Relaxed structures: In3GaN4

The amount of C in In3GaN4 was varied, by putting it in place of one N atom (site 2 of 4) in cells of 32 and 8 atoms. In each cell the atoms and the lattice relaxed.

C substituting for N (site 2 of 4) in In3GaN4 (P3m1), 6.25% C, relaxed in PBE (Quantum ESPRESSO):
{"group": "P3m1", "cell": {"a": 6.981, "c": 11.447}, "sites": [["C", "1b", "1/3", "2/3", 0.4392], ["Ga", "1b", "1/3", "2/3", 0.7537], ["Ga", "3d", 0.3329, 0.1664, 0.7543], ["In", "1a", 0, 0, 0.5099], ["In", "1a", 0, 0, 0.9929], ["In", "1b", "1/3", "2/3", 0.2495], ["In", "3d", 0.0008, 0.5004, 0.5127], ["In", "3d", 0.3348, 0.1674, 0.2504], ["In", "3d", 0.5003, 0.0006, 0.9902], ["N", "1a", 0, 0, 0.1842], ["N", "1a", 0, 0, 0.7028], ["N", "1b", "1/3", "2/3", 0.9244], ["N", "3d", 0.3318, 0.1659, 0.9248], ["N", "3d", 0.3344, 0.1672, 0.442], ["N", "3d", 0.5007, 0.0015, 0.1802], ["N", "3d", 0.501, 0.0021, 0.7054]]}

C substituting for N (site 2 of 4) in In3GaN4 (P3m1), 25% C, spin-polarized, relaxed in PBE (Quantum ESPRESSO):
8
Lattice="1.7382 0 3.0106 -3.4763 0 0 0 -11.677 0" pbc="T T T"
N 0 -10.788 0
Ga 0 -8.844 0
C 0 -5.101 0
In 0 -2.888 0
In -1.738 -11.57 1.004
N -1.738 -8.261 1.004
In -1.738 -6.065 1.004
N -1.738 -2.056 1.004
